Relaxed structures: Na5Co2S4Br

In Na5Co2S4Br, one S atom in 12 was replaced by Sb or Te. All runs used one cell of 36 atoms, in which the atoms and the lattice relaxed.

Na5Co2S4Br (Imm2), spin-polarized, relaxed in r2SCAN:
{"group": "Imm2", "cell": {"a": 9.078, "b": 9.08, "c": 6.223}, "sites": [["Br", "2b", 0, 0.5, 0.4677], ["Co", "2a", 0, 0, 0.1931], ["Co", "2a", 0, 0, 0.6937], ["Na", "2b", 0, 0.5, 0.0009], ["Na", "8e", 0.2156, 0.2844, 0.6394], ["S", "4c", 0.1886, 0, 0.4432], ["S", "4d", 0, 0.1888, 0.9433]]}

Na5Co2S4Br (started in Imm2), spin-polarized, relaxed in PBEsol:
{"group": "I4mm", "cell": {"a": 8.974, "c": 6.084}, "sites": [["Br", "2a", 0, 0, 0.5303], ["Co", "4b", 0, 0.5, 0.3056], ["Na", "2a", 0, 0, 0.0012], ["Na", "8c", 0.2154, 0.2154, 0.3627], ["S", "8d", 0, 0.3163, 0.0552]]}

Na5Co2S4Br (started in Imm2), spin-polarized, relaxed in HSE06:
{"group": "I4mm", "cell": {"a": 9.157, "c": 6.293}, "sites": [["Br", "2a", 0, 0, 0.5315], ["Co", "4b", 0, 0.5, 0.307], ["Na", "2a", 0, 0, 0.998], ["Na", "8c", 0.2156, 0.2156, 0.36], ["S", "8d", 0, 0.3097, 0.0576]]}

Sb substituting for S in Na5Co2S4Br (Imm2), 1 in 12, spin-polarized, relaxed in r2SCAN:
36
Lattice="-9.1974 0 0 0 -9.1427 0.0159 4.5987 4.5549 9.398" pbc="T T T"
Na -6.665 -2.63 0.815
Na -2.532 -2.63 0.815
Na -6.588 -6.58 0.886
Na -2.609 -6.58 0.886
Co -4.599 -0.068 1.019
Co 0 -4.607 1.226
S -4.599 -7.495 2.79
S -7.484 -4.622 2.779
S -1.713 -4.622 2.779
Sb -4.599 -1.712 2.914
Br 0 0.059 2.887
Na -4.599 -4.772 3.257
Na -7.233 -7.204 4.013
Na -1.965 -7.204 4.013
Na -1.797 -1.948 4.017
Na 1.797 -1.948 4.017
Co 0 -4.603 4.338
Co -4.599 0.224 4.533
S 0 -2.852 5.901
S 0 2.846 5.902
S -2.849 0.048 5.984
S 2.849 0.048 5.984
Br -4.599 -4.645 6.143
Na 0 0.021 6.384
Na -2.649 -2.599 7.087
Na 2.649 -2.599 7.087
Na -2.613 2.616 7.13
Na 2.613 2.616 7.13
Co 0 -4.56 7.453
Co -4.599 0.002 7.511
S -1.747 -4.547 8.965
S 1.747 -4.547 8.965
S -4.599 -1.735 9.029
S -4.599 1.704 9.075
Br 0 -0.043 9.28
Na -4.599 -4.58 9.37

Sb substituting for S in Na5Co2S4Br (Imm2), 1 in 12, spin-polarized, relaxed in PBEsol:
36
Lattice="-9.0902 0 0 0 -8.9678 0.0063 4.5451 4.4773 9.2004" pbc="T T T"
Na -6.54 -6.442 0.837
Na -2.55 -6.442 0.837
Na -6.591 -2.574 0.8
Na -2.499 -2.574 0.8
Co -4.545 0.118 0.931
Co 0 -4.514 1.221
S -4.545 -7.467 2.727
S -7.43 -4.531 2.732
S -1.66 -4.531 2.732
Sb -4.545 -1.488 2.846
Br 0 0.051 2.838
Na -4.545 -4.644 3.1
Na -7.152 -7.063 3.918
Na -1.939 -7.063 3.918
Na -1.769 -1.948 3.927
Na 1.769 -1.948 3.927
Co 0 -4.524 4.233
Co -4.545 0.271 4.545
S 0 -6.127 5.814
S 0 -2.871 5.808
S -2.842 0.028 5.858
S 2.842 0.028 5.858
Br -4.545 -4.516 5.961
Na 0 0.008 6.255
Na -2.616 -2.562 6.927
Na 2.616 -2.562 6.927
Na -2.604 2.563 6.96
Na 2.604 2.563 6.96
Co -4.545 -0.013 7.257
Co 0 -4.496 7.36
S -1.699 -4.483 8.79
S 1.699 -4.483 8.79
S -4.545 -1.628 8.827
S -4.545 1.602 8.853
Br 0 -0.018 9.125
Na -4.545 -4.494 9.161

Te substituting for S in Na5Co2S4Br (Imm2), 1 in 12, spin-polarized, relaxed in r2SCAN:
36
Lattice="-9.1771 0 0 0 -9.1972 -0.0107 4.5886 4.6096 9.4008" pbc="T T T"
Na -6.615 -2.712 0.77
Na -2.563 -2.712 0.77
Na -6.593 -6.596 0.865
Na -2.585 -6.596 0.865
Co -4.589 0.096 1.097
Co 0 -4.629 1.212
S -4.589 -7.485 2.756
S -7.469 -4.647 2.769
S -1.708 -4.647 2.769
Te -4.589 -1.83 2.845
Br 0 0.06 2.919
Na -4.589 -4.795 3.202
Na -1.955 -7.218 4.002
Na 1.955 -7.218 4.002
Na -1.82 -1.963 4.01
Na 1.82 -1.963 4.01
Co 0 -4.617 4.328
Co -4.589 0.165 4.491
S 0 -2.863 5.885
S 0 2.888 5.922
S -2.841 0.082 5.977
S 2.841 0.082 5.977
Br -4.589 -4.607 6.11
Na 0 0.038 6.32
Na -2.621 -2.574 7.108
Na 2.621 -2.574 7.108
Na -2.618 2.674 7.126
Na 2.618 2.674 7.126
Co 0 -4.574 7.447
Co -4.589 0.041 7.503
S -1.735 -4.557 8.982
S 1.735 -4.557 8.982
S -4.589 -1.709 9.021
S -4.589 1.742 9.069
Br 0 -0.079 9.188
Na -4.589 -4.579 9.37

Te substituting for S in Na5Co2S4Br (Imm2), 1 in 12, spin-polarized, relaxed in PBEsol:
36
Lattice="-9.0819 0 0 0 -9.0576 -0.0126 4.541 4.5419 9.1879" pbc="T T T"
Na -6.538 -2.66 0.741
Na -2.544 -2.66 0.741
Na -6.521 -6.493 0.826
Na -2.561 -6.493 0.826
Co -4.541 0.116 1.021
Co 0 -4.55 1.197
S -4.541 -7.447 2.702
S -7.431 -4.568 2.711
S -1.651 -4.568 2.711
Te -4.541 -1.711 2.803
Br 0 0.061 2.87
Na -4.541 -4.715 3.088
Na -7.141 -7.105 3.899
Na -1.941 -7.105 3.899
Na -1.79 -1.96 3.905
Na 1.79 -1.96 3.905
Co 0 -4.549 4.218
Co -4.541 0.202 4.47
S 0 -6.162 5.79
S 0 -2.889 5.778
S -2.837 0.071 5.864
S 2.837 0.071 5.864
Br -4.541 -4.515 5.966
Na 0 0.033 6.17
Na -2.598 -2.543 6.927
Na 2.598 -2.543 6.927
Na -2.6 2.637 6.943
Na 2.6 2.637 6.943
Co 0 -4.52 7.328
Co -4.541 0.034 7.296
S -1.691 -4.496 8.782
S 1.691 -4.496 8.782
S -4.541 -1.624 8.82
S -4.541 1.661 8.855
Br 0 -0.061 9.005
Na -4.541 -4.511 9.15

Te substituting for S in Na5Co2S4Br (Imm2), 1 in 12, spin-polarized, relaxed in HSE06:
36
Lattice="-9.2523 0 0 0 -9.2762 -0.0125 4.6261 4.6509 9.5103" pbc="T T T"
Na -6.678 -2.733 0.792
Na -2.574 -2.733 0.792
Na -6.648 -6.647 0.874
Na -2.604 -6.647 0.874
Co -4.626 0.088 1.114
Co 0 -4.676 1.224
S -4.626 -7.537 2.777
S -7.514 -4.695 2.795
S -1.738 -4.695 2.795
Te -4.626 -1.872 2.869
Br 0 0.052 2.959
Na -4.626 -4.843 3.245
Na -1.961 -7.28 4.046
Na 1.961 -7.28 4.046
Na -1.845 -1.972 4.065
Na 1.845 -1.972 4.065
Co 0 -4.659 4.374
Co -4.626 0.16 4.526
S 0 -2.868 5.936
S -2.855 0.09 6.037
S 2.855 0.09 6.037
S 0 2.9 5.986
Br -4.626 -4.648 6.185
Na 0 0.043 6.406
Na -2.643 -2.593 7.196
Na 2.643 -2.593 7.196
Na -2.637 2.698 7.213
Na 2.637 2.698 7.213
Co 0 -4.606 7.522
Co -4.626 0.046 7.595
S -1.761 -4.587 9.078
S 1.761 -4.587 9.078
S -4.626 -1.739 9.118
S -4.626 1.773 9.178
Br 0 -0.072 9.298
Na -4.626 -4.615 9.482
